Crystal record: Pb2SrP2O8 (R-3m)

Pb2SrP2O8 was built from Ba2SrP2O8 (R-3m) by replacing Ba by Pb.

PBEsol: plane-wave DFT (VASP), gave the structure
HSE06: hybrid DFT (VASP), at the PBEsol geometry

Computing times, on virtual CPUs of a shared Intel Xeon server
Method | k-points | One run
PBEsol (VASP) | 5×5×5 | 2.3 min on 1 CPU
revTPSS (VASP) | 5×5×5 | 4.8 min on 2 CPUs
HSE06 (VASP) | 3×3×3 | 8.8 min on 4 CPUs
One run is the wall time to compute the 13-atom cell from scratch, at fixed geometry with those k-points, plus any analysis of its bands, orbitals and charges, which differs between methods.

The HSE06 k-mesh misses a band edge, which was reached by a step of 0.15 eV along the PBEsol bands. Spin-orbit coupling is left out of the properties listed below, though the crystal holds Pb. The formation energy's elemental references include orthorhombic P.

Trigonal, R-3m (No. 166, hexagonal axes), with a = 5.426 Å, c = 20.169 Å
O 18h (0.1773, 0.3545, 0.0961), 6c (0, 0, 0.3272)
P 6c (0, 0, 0.4039)
Sr 3a (0, 0, 0)
Pb 6c (0, 0, 0.2101)

Sr has 6 O at 2.56 Å; P has 4 O at 1.55 to 1.56 Å.

Property | Method and value
Band gap (eV) | PBEsol gives 3.95, HSE06 gives 5.42
Formation energy (eV/atom) | PBEsol gives −2.314
Volume per atom (Å³) | PBEsol gives 13.19
Harmonic-mean electron mass (m_e) | PBEsol gives 0.596

In PBEsol the gap is nearly direct; the valence edge is mainly O p; the conduction edge is mainly Pb p.